Relaxed structures: MgNiBi

In MgNiBi, every Ni atom was replaced by Li, Cu or Pd. Each began in the structure of MgNiBi, and the atoms and the lattice relaxed within its symmetry.

MgLiBi (F-43m), relaxed in PBEsol (VASP):
{"group": "F-43m", "cell": {"a": 6.473}, "sites": [["Bi", "4d", 0.25, 0.25, 0.75], ["Li", "4a", 0, 0, 0], ["Mg", "4c", 0.25, 0.25, 0.25]]}

MgLiBi (F-43m), relaxed in LDA (ABINIT):
{"group": "F-43m", "cell": {"a": 6.393}, "sites": [["Bi", "4d", 0.25, 0.25, 0.75], ["Li", "4a", 0, 0, 0], ["Mg", "4c", 0.25, 0.25, 0.25]]}

MgPdBi (F-43m), relaxed in LDA (ABINIT):
{"group": "F-43m", "cell": {"a": 6.372}, "sites": [["Bi", "4d", 0.25, 0.25, 0.75], ["Mg", "4c", 0.25, 0.25, 0.25], ["Pd", "4a", 0, 0, 0]]}

MgPdBi (F-43m), relaxed in r2SCAN (VASP):
{"group": "F-43m", "cell": {"a": 6.462}, "sites": [["Bi", "4d", 0.25, 0.25, 0.75], ["Mg", "4c", 0.25, 0.25, 0.25], ["Pd", "4a", 0, 0, 0]]}

MgPdBi (F-43m), held on the lattice of MgNiBi, relaxed in PBEsol (VASP):
{"group": "F-43m", "cell": {"a": 6.177}, "sites": [["Bi", "4d", 0.25, 0.25, 0.75], ["Mg", "4c", 0.25, 0.25, 0.25], ["Pd", "4a", 0, 0, 0]]}

MgPdBi (F-43m), held on the lattice of MgNiBi, relaxed in LDA (ABINIT):
{"group": "F-43m", "cell": {"a": 6.113}, "sites": [["Bi", "4d", 0.25, 0.25, 0.75], ["Mg", "4c", 0.25, 0.25, 0.25], ["Pd", "4a", 0, 0, 0]]}
